Relaxed structures: Sr2CuO4

In Sr2CuO4, one O atom in 20 (next to 1 Cu) was replaced by C or N. All runs used one cell of 35 atoms, in which the atoms and the lattice relaxed.

Sr2CuO4 (I4/mmm), relaxed in PBE (Quantum ESPRESSO):
{"group": "I4/mmm", "cell": {"a": 3.902, "c": 12.326}, "sites": [["Cu", "2a", 0, 0, 0], ["O", "4c", 0, 0.5, 0], ["O", "4e", 0, 0, 0.1574], ["Sr", "4e", 0, 0, 0.3596]]}

N substituting for O (next to 1 Cu) in Sr2CuO4 (I4/mmm), 1 in 20, relaxed in PBE (Quantum ESPRESSO):
{"group": "I4", "cell": {"a": 8.77, "c": 12.328}, "sites": [["Cu", "2a", 0, 0, 0.407], ["Cu", "8c", 0.1005, 0.6997, 0.9], ["N", "2a", 0, 0, 0.2579], ["O", "2a", 0, 0, 0.5618], ["O", "4b", 0, 0.5, 0.4022], ["O", "8c", 0.0961, 0.7014, 0.7419], ["O", "8c", 0.0988, 0.1986, 0.3908], ["O", "8c", 0.1022, 0.1984, 0.9028], ["O", "8c", 0.1053, 0.6984, 0.0577], ["Sr", "2a", 0, 0, 0.0375], ["Sr", "2a", 0, 0, 0.7605], ["Sr", "8c", 0.1009, 0.6998, 0.5402], ["Sr", "8c", 0.1057, 0.6894, 0.2594]]}
